Relaxed structures: CdHg5STe5

One point defect at a time was put into CdHg5STe5: Te-on-Hg antisite (site 2 of 5); Te-on-Hg antisite (site 5 of 5); Cd interstitial. The perfect cell has 36 atoms. Its lattice was held, and the atoms relaxed.

A neutral Te-on-Hg antisite (site 2 of 5) in CdHg5STe5 (Cm), 36-atom cell, relaxed in r2SCAN:
36
Lattice="-7.579 -6.8682 -0.0189 7.579 -6.8682 0.0189 -5.4828 0 11.6446" pbc="T T T"
Hg -0.027 -9.237 0.072
Hg -7.628 -6.868 0.142
Hg -0.027 -4.5 0.072
S -0.842 -6.868 1.059
S -0.592 -11.439 1.425
S -0.592 -2.297 1.425
Cd -3.243 -6.868 1.908
Cd -3.054 -11.566 1.995
Cd -3.054 -2.17 1.995
Te -3.99 -9.21 3.298
Te 3.439 -6.868 3.337
Te -3.99 -4.526 3.298
Hg 0.782 -11.425 3.608
Hg 0.782 -2.312 3.608
Te -0.278 -6.868 3.719
Te -7.363 -6.868 5.203
Te 0.007 -9.238 5.381
Te 0.007 -4.499 5.381
Hg -10.12 -6.868 5.507
Hg -2.808 -9.275 5.861
Hg -2.808 -4.461 5.861
Te -3.412 -6.868 7.233
Te -3.403 -11.589 7.284
Te -3.403 -2.148 7.284
Hg -6.166 -6.868 7.808
Hg -6.112 -11.534 7.914
Hg -6.112 -2.202 7.914
Te -6.922 -9.179 9.263
Te -6.922 -4.558 9.263
Te 0.554 -6.868 9.421
Hg -2.157 -11.409 9.786
Hg -2.315 -6.868 9.779
Hg -2.157 -2.328 9.786
Te -10.367 -6.868 11.242
Te -2.723 -9.158 11.349
Te -2.723 -4.579 11.349

A neutral Te-on-Hg antisite (site 2 of 5) in CdHg5STe5 (Cm), 36-atom cell, relaxed in PBEsol:
36
Lattice="-7.5099 -6.8001 -0.0189 7.5099 -6.8001 0.0189 -5.4327 0 11.5262" pbc="T T T"
Hg -0.012 -9.158 0.084
Hg -0.012 -4.442 0.084
Hg -7.568 -6.8 0.169
S -0.818 -6.8 1.031
S -0.593 -11.333 1.416
S -0.593 -2.268 1.416
Cd -3.195 -6.8 1.9
Cd -3.039 -11.466 1.973
Cd -3.039 -2.134 1.973
Te -3.956 -9.122 3.256
Te 3.347 -6.8 3.308
Te -3.956 -4.478 3.256
Hg 0.769 -11.327 3.583
Hg 0.769 -2.273 3.583
Te -0.273 -6.8 3.659
Te -7.349 -6.8 5.15
Te 0.01 -9.159 5.323
Te 0.01 -4.441 5.323
Hg -10.097 -6.8 5.491
Hg -2.778 -9.161 5.788
Hg -2.778 -4.439 5.788
Te -3.366 -11.452 7.216
Te -3.385 -6.8 7.167
Te -3.366 -2.148 7.216
Hg -6.125 -6.8 7.7
Hg -6.067 -11.41 7.807
Hg -6.067 -2.191 7.807
Te -6.845 -9.083 9.171
Te -6.845 -4.518 9.171
Te 0.578 -6.8 9.319
Hg -2.108 -11.317 9.694
Hg -2.24 -6.8 9.674
Hg -2.108 -2.284 9.694
Te -10.271 -6.8 11.145
Te -2.683 -9.069 11.226
Te -2.683 -4.531 11.226

A neutral Te-on-Hg antisite (site 5 of 5) in CdHg5STe5 (Cm), 36-atom cell, relaxed in r2SCAN:
36
Lattice="-7.579 -6.8682 -0.0189 7.579 -6.8682 0.0189 -5.4828 0 11.6446" pbc="T T T"
Hg -0.174 -9.226 0.276
Hg -0.174 -4.511 0.276
S -0.615 -11.511 1.445
S -0.631 -6.868 1.425
S -0.615 -2.225 1.445
Cd -3.116 -6.868 1.936
Cd -3.075 -11.509 1.958
Cd -3.075 -2.228 1.958
Te -4.023 -9.182 3.272
Te 3.437 -6.868 3.303
Te -4.023 -4.555 3.272
Hg 0.717 -11.425 3.67
Hg 0.566 -6.868 3.709
Hg 0.717 -2.311 3.67
Te -7.625 -6.868 5.12
Te 0.161 -9.168 5.306
Te 0.161 -4.568 5.306
Hg -2.597 -9.22 5.709
Hg -2.597 -4.516 5.709
Hg 4.765 -6.868 5.772
Te -3.591 -6.868 7.006
Te -3.411 -11.434 7.266
Te -3.411 -2.303 7.266
Hg -6.383 -6.868 7.633
Hg 1.431 -9.019 7.95
Hg 1.431 -4.718 7.95
Te -6.8 -9.146 9.302
Te -6.8 -4.59 9.302
Te 0.481 -6.868 9.41
Hg -9.578 -9.102 9.655
Hg -9.578 -4.634 9.655
Te -3.104 -6.868 9.904
Te -10.249 -6.868 11.259
Te -2.825 -9.343 11.414
Te -2.825 -4.393 11.414
Hg -13.032 -6.868 11.594

A neutral Te-on-Hg antisite (site 5 of 5) in CdHg5STe5 (Cm), 36-atom cell, relaxed in PBEsol:
36
Lattice="-7.5099 -6.8001 -0.0189 7.5099 -6.8001 0.0189 -5.4327 0 11.5262" pbc="T T T"
Hg -0.149 -9.116 0.267
Hg -0.149 -4.485 0.267
S -0.588 -11.39 1.422
S -0.615 -6.8 1.413
S -0.588 -2.21 1.422
Cd -3.024 -11.406 1.939
Cd -3.084 -6.8 1.901
Cd -3.024 -2.195 1.939
Te -3.986 -9.095 3.222
Te -3.986 -4.506 3.222
Te 3.407 -6.8 3.277
Hg 0.718 -11.322 3.633
Hg 0.718 -2.278 3.633
Hg 0.568 -6.8 3.679
Te -7.55 -6.8 5.079
Te 0.153 -9.086 5.249
Te 0.153 -4.514 5.249
Hg -2.589 -9.162 5.648
Hg -2.589 -4.439 5.648
Hg 4.731 -6.8 5.726
Te -3.532 -6.8 6.899
Te -3.408 -11.33 7.208
Te -3.408 -2.27 7.208
Hg -6.281 -6.8 7.559
Hg 1.372 -8.932 7.861
Hg 1.372 -4.668 7.861
Te -6.731 -9.049 9.207
Te -6.731 -4.552 9.207
Te 0.423 -6.8 9.326
Hg -9.489 -9.01 9.565
Hg -9.489 -4.59 9.565
Te -3.095 -6.8 9.794
Te -10.179 -6.8 11.148
Te -2.774 -9.253 11.307
Te -2.774 -4.347 11.307
Hg 2.07 -6.8 11.535
